Trigonal Ta4Nb3 from first principles

The starting structure is a calculated one from the Alexandria database (agm005533751).

The geometry is from r2SCAN (our DFT code, 500 eV cutoff) under symmetry constraints. Values from the hybrid HSE06 (our DFT code) follow a separate relaxation.

Computing times, on virtual CPUs of a shared AMD EPYC server
Method | k-points | One run
r2SCAN (our DFT code) | 10×10×10 | 88 s on 1 CPU
SCAN (VASP) | 10×10×10 | not given
mBEEF (VASP) | 10×10×10 | not given
HSE06 (our DFT code) | 8×8×8 | 61 s on 8 CPUs
PBEsol+DMFT (w2dynamics) | 8×8×8 | not given
One run is the wall time to compute the 7-atom cell from scratch, at fixed geometry with those k-points, plus any analysis of its bands, orbitals and charges, which differs between methods. DMFT's k-points and times are for primitive cells, which can have fewer atoms, and one run covers its bands and all the iterations of its loop.

The resistivity is only the part that phonons cause in a perfect, ordered crystal, by the Boltzmann equation with harmonic phonons and no thermal expansion. In tests, half of 74 compounds measured 1.1 to 2 times r2SCAN's value, or 1.2 to 2.1 times PBEsol's, in part from their defects. A quarter measured more, carbides often several times as much, and a few about a third less than was computed. Spin-orbit coupling is left out, and can matter with Ta: in tests with Ta, W, Re, Ir and Pt, leaving it out put the resistivity 4 to 36% low. With a mean free path under about 3 nm a real metal's resistivity begins to saturate. That is left out, and may be why PBEsol puts titanium's and vanadium's about 25% high. Vanadium's is 60% high in r2SCAN, which makes its coupling too strong. The mean over directions is the inverse of the mean conductivity, and is near a polycrystal's value. HSE06 tends to make a metal's bands too wide and its moments too large, so a GGA is often nearer to measurement.

The crystal is trigonal (R-3m). Its primitive cell in JSON:
{"lattice_angstrom": [[-4.6758, 0.0, 0.0], [2.3379, -4.0494, 0.0], [2.3379, 1.3498, 6.6636]], "species": ["Nb", "Nb", "Nb", "Ta", "Ta", "Ta", "Ta"], "fractional": [[0.0, 0.0, 0.0], [0.8591, 0.4295, 0.2886], [0.1409, 0.5705, 0.7114], [0.2833, 0.1417, 0.425], [0.7167, 0.8583, 0.575], [0.571, 0.2855, 0.8565], [0.429, 0.7145, 0.1435]]}

Formation energy (eV/atom): r2SCAN gives 0.003, HSE06 gives −0.002
Volume per atom (Å³): r2SCAN gives 18.02, HSE06 gives 17.99
Resistivity from phonons at 300 K (mean over directions), in μΩ cm: r2SCAN gives 19.66

It has no band gap in r2SCAN, and the states at the Fermi level are mainly Ta d and Nb d. It has none in HSE06 either. Dynamical mean-field theory (PBEsol+DMFT in w2dynamics; U = 3 eV and J = 0.48 eV on Nb d) describes the paramagnet at 600 K. Such results depend on U and J. The paramagnet is a Fermi liquid. It has a mass enhancement of 1.1 and no large unscreened d moment.

At 0 K, r2SCAN finds no imaginary vibration in a supercell of 448 atoms.